Crystal record: Cr2SbBr2I (Pmm2)

This crystal was modelled from Cr2PBr2I (Pmm2; itself made from CrSBr by substitution) by replacing P by Sb.

We optimised the atoms and lattice with plane-wave rev-vdW-DF2 in VASP, keeping the symmetry. We then ran r2SCAN+rVV10 (VASP) on the result.

Computing times, on virtual CPUs of a shared server
Method | k-points | One run
rev-vdW-DF2 (VASP) | 10×7×5 | 3.6 min on 8 CPUs
r2SCAN+rVV10 (VASP) | 10×7×5 | 7 min on 4 CPUs
One run is the wall time to compute the 6-atom cell from scratch, at fixed geometry with those k-points, plus any analysis of its bands, orbitals and charges, which differs between methods.

The density of states is a broadened average over interpolated bands, and can be 20% or more from the value at the Fermi level itself. rev-vdW-DF2 often misses the gap of magnetic compounds like this one. The formation energy's elemental references include the Br2 molecule and the I2 molecule. The spins were started parallel, and another order may lie lower. A review of the runs doubts the spin moment per atom, as the k-mesh, or the interpolation on it, may be too coarse.

The crystal is orthorhombic (Pmm2). Its primitive cell in POSCAR format:
Cr2SbBr2I
1.0
3.6154 0 0
0 0 -5.6561
0 7.7898 0
Sb Cr Br I
1 2 2 1
Direct
0.5 0.5 0.882
0.5 0 0.844
0 0.5 0.1544
0 0 0.6272
0.5 0.5 0.3812
0 0 0.1111

Method | Formation energy (eV/atom) | Spin moment per atom (μB) | Volume per atom (Å³) | Density of states at E_F (states/eV per atom)
rev-vdW-DF2 | −0.386 | 1.10 | 26.55 | 0.49
r2SCAN+rVV10 | n/a | 1.10 | n/a | 0.34

It has no band gap in rev-vdW-DF2, and the states at the Fermi level are mainly Cr d.

At 0 K, local-orbital LDA in the program CP2K finds no imaginary vibration at the zone centre.